Relaxed structures: Nb2N

Biaxial strain was applied to Nb2N in the (0001) plane. Positive strain is tensile. The atoms and the rest of the lattice relaxed, so that the only stress is the imposed one.

Nb2N (P-31m), -1.2% biaxial strain in the (0001) plane, relaxed in LDA (VASP):
{"group": "P-31m", "cell": {"a": 5.173, "c": 4.977}, "sites": [["N", "1a", 0, 0, 0], ["N", "2d", "1/3", "2/3", 0.5], ["Nb", "6k", 0, 0.334, 0.7516]]}

Nb2N (P-31m), -2.4% biaxial strain in the (0001) plane, relaxed in LDA (VASP):
{"group": "P-31m", "cell": {"a": 5.111, "c": 5.03}, "sites": [["N", "1a", 0, 0, 0], ["N", "2d", "1/3", "2/3", 0.5], ["Nb", "6k", 0, 0.3341, 0.7519]]}

Nb2N (P-31m), -3.6% biaxial strain in the (0001) plane, relaxed in LDA (VASP):
{"group": "P-31m", "cell": {"a": 5.048, "c": 5.089}, "sites": [["N", "1a", 0, 0, 0], ["N", "2d", "1/3", "2/3", 0.5], ["Nb", "6k", 0, 0.3342, 0.7522]]}

Nb2N (P-31m), -3.6% biaxial strain in the (0001) plane, other dimensions held, relaxed in LDA (VASP):
{"group": "P-31m", "cell": {"a": 5.048, "c": 4.923}, "sites": [["N", "1a", 0, 0, 0], ["N", "2d", "1/3", "2/3", 0.5], ["Nb", "6k", 0, 0.3345, 0.7528]]}
